Trigonal KAsO2 from first principles

KAsO2 was derived from LiBiO2 (R-3m; itself made from NiO by substitution) by replacing Li by K, then replacing Bi by As.

Method
VASP relaxed the cell in PBE, with PBE PAW potentials (O, K_sv, As), a 520 eV cutoff, Gaussian smearing of 0.02 eV. A copy was also relaxed with the machine-learned potential MACE-MPA-0.

Computing times, on virtual CPUs of a shared server
Method | k-points | One run
PBE (VASP) | 11×11×11 | 2.6 min on 1 CPU
MACE-MPA-0 | n/a | under 1 s on 1 CPU
One run is the wall time to compute the 4-atom cell from scratch, at fixed geometry with those k-points, plus any analysis of its bands, orbitals and charges, which differs between methods.

A machine-learned potential finds that this structure, once disturbed, distorts and gains at least 406 meV per atom. In PBE, the valence edge lies off the points of symmetry and was only roughly located, which at times puts the hole mass 10% or more off.

Properties
Property | PBE | MACE-MPA-0
Band gap (eV) | 0.52 | n/a
Formation energy (eV/atom) | −1.050 | −1.171
Volume per atom (Å³) | 14.74 | 14.70
Bulk modulus (GPa) | n/a | 79
Harmonic-mean electron mass (m_e) | 0.375 | n/a
Harmonic-mean hole mass (m_e) | 2.21 | n/a

In PBE the gap is indirect; the valence edge is mainly O p and As s; the conduction edge is mainly As p.

Stability
At 0 K, MACE-MPA-0 finds it unstable, with imaginary vibration at the zone centre (down to 191i cm⁻¹).

Structure
The crystal is trigonal (R-3m). Its primitive cell in JSON:
{"lattice_angstrom": [[-3.3243, 0.0, 0.0], [1.6622, -2.879, 0.0], [1.6622, 0.9597, 6.1595]], "species": ["K", "O", "O", "As"], "fractional": [[0.0, 0.0, 0.0], [0.5411, 0.7705, 0.3116], [0.4589, 0.2295, 0.6884], [0.0, 0.5, 0.5]]}

K has 6 O at 2.71 Å; As has 6 O at 2.24 Å.